Relaxed structures: HgZnSeTe

Films of HgZnSeTe with (11-20) faces were cut to different thicknesses. Each has the bulk's composition, and bare surfaces. Indices refer to the conventional cell of the ordered crystal (P3m1). The in-plane lattice was held at the bulk's, and all atoms relaxed.

The (11-20) surface of HgZnSeTe (P3m1), 10.8 Å film, relaxed in r2SCAN (VASP):
20
Lattice="7.1157 0 0 0 7.5153 0 0 0 21.6182" pbc="T T F"
Te 6.333 1.383 6.308
Se 2.484 6.157 6.305
Hg 3.748 0.814 6.967
Zn 0.283 6.675 7.019
Hg 3.41 5.064 8.543
Zn 0.022 2.461 8.57
Se 2.486 2.504 8.621
Te 6.251 4.999 8.648
Hg 3.452 1.262 10.809
Te 6.276 1.273 10.809
Se 2.481 6.241 10.809
Zn 0.018 6.263 10.809
Zn 0.022 2.461 13.048
Se 2.486 2.504 12.997
Te 6.251 4.999 12.97
Hg 3.41 5.064 13.075
Zn 0.283 6.675 14.599
Hg 3.748 0.814 14.651
Te 6.333 1.383 15.31
Se 2.484 6.157 15.313

The (11-20) surface of HgZnSeTe (P3m1), 10.8 Å film, relaxed in PBEsol (VASP):
20
Lattice="7.0601 0 0 0 7.4635 0 0 0 21.6182" pbc="T T F"
Te 6.283 1.374 6.348
Se 2.477 6.114 6.33
Hg 3.71 0.816 7.013
Zn 0.287 6.627 7.067
Zn 0.023 2.429 8.604
Se 2.474 2.503 8.642
Hg 3.386 5.044 8.562
Te 6.201 4.949 8.672
Hg 3.403 1.252 10.809
Te 6.213 1.254 10.809
Zn 0.012 6.217 10.809
Se 2.466 6.199 10.809
Te 6.201 4.949 12.946
Zn 0.023 2.429 13.015
Se 2.474 2.503 12.976
Hg 3.386 5.044 13.057
Hg 3.71 0.816 14.605
Zn 0.287 6.627 14.551
Te 6.283 1.374 15.27
Se 2.477 6.114 15.289

The (11-20) surface of HgZnSeTe (P3m1), 12.9 Å film, relaxed in r2SCAN (VASP):
24
Lattice="7.1157 0 0 0 7.5153 0 0 0 23.7727" pbc="T T F"
Te 6.334 1.373 6.296
Se 2.488 6.185 6.27
Hg 3.746 0.838 6.995
Zn 0.289 6.668 7.022
Zn 0.035 2.469 8.541
Hg 3.433 5.03 8.454
Se 2.497 2.499 8.667
Te 6.264 5 8.665
Se 2.489 6.248 10.731
Te 6.281 1.266 10.768
Zn 0.033 6.269 10.842
Hg 3.468 1.247 10.894
Zn 0.033 2.511 12.931
Hg 3.468 5.005 12.879
Se 2.489 2.49 13.042
Te 6.281 5.024 13.005
Te 6.264 1.242 15.108
Se 2.497 6.257 15.106
Zn 0.035 6.227 15.232
Hg 3.433 1.273 15.318
Zn 0.289 2.911 16.751
Hg 3.746 4.596 16.777
Se 2.488 2.427 17.502
Te 6.334 5.13 17.477

The (11-20) surface of HgZnSeTe (P3m1), 12.9 Å film, relaxed in PBEsol (VASP):
24
Lattice="7.0601 0 0 0 7.4635 0 0 0 23.7727" pbc="T T F"
Te 6.282 1.364 6.336
Se 2.479 6.135 6.308
Hg 3.709 0.832 7.035
Zn 0.292 6.623 7.074
Hg 3.406 5.018 8.5
Zn 0.034 2.438 8.574
Se 2.484 2.497 8.683
Te 6.215 4.954 8.698
Te 6.227 1.254 10.779
Zn 0.032 6.225 10.848
Se 2.478 6.203 10.753
Hg 3.428 1.239 10.873
Zn 0.032 2.494 12.925
Hg 3.428 4.97 12.9
Se 2.478 2.472 13.02
Te 6.227 4.985 12.994
Te 6.215 1.222 15.075
Se 2.484 6.229 15.089
Zn 0.034 6.169 15.199
Hg 3.406 1.286 15.272
Zn 0.292 2.891 16.699
Hg 3.709 4.564 16.738
Te 6.282 5.096 17.437
Se 2.479 2.403 17.465
